Computed properties of Cr2Fe3Ni4 (C2/m)

Cr2Fe3Ni4 was derived from V2Fe3Ni4 (C2/m) by replacing V by Cr.

VASP relaxed the cell in PBEsol, with PBE PAW potentials (Cr_pv, Fe, Ni), a 500 eV cutoff, Gaussian smearing of 0.1 eV. A copy was also relaxed with the machine-learned potential SevenNet-l3i5.

Computing times, on virtual CPUs of a shared Intel Xeon server
Method | k-points | One run
PBEsol (VASP) | 10×10×4 | 3.6 min on 8 CPUs
r2SCAN (VASP) | 10×10×4 | 67 min on 8 CPUs
SevenNet-l3i5 | n/a | under 1 s on 1 CPU
One run is the wall time to compute the 9-atom cell from scratch, at fixed geometry with those k-points, plus any analysis of its bands, orbitals and charges, which differs between methods.

The spins were started parallel, and another order may lie lower.

data_Cr2Fe3Ni4
_symmetry_space_group_name_H-M 'C2/m'
_symmetry_Int_Tables_number 12
_cell_length_a 7.949
_cell_length_b 3.462
_cell_length_c 7.437
_cell_angle_alpha 90
_cell_angle_beta 110.34
_cell_angle_gamma 90
loop_
_atom_site_label
_atom_site_fract_x
_atom_site_fract_y
_atom_site_fract_z
Cr1 0.6697 0 0.2281
Fe1 0 0 0
Fe2 0.331 0 0.4416
Ni1 0.0024 0 0.6706
Ni2 0.3325 0 0.1083

Property | Method and value
Formation energy (eV/atom) | SevenNet-l3i5 gives −0.037
Volume per atom (Å³) | SevenNet-l3i5 gives 11.07
Bulk modulus (GPa) | SevenNet-l3i5 gives 145

At 0 K, SevenNet-l3i5 finds no imaginary vibration in a supercell of 36 atoms.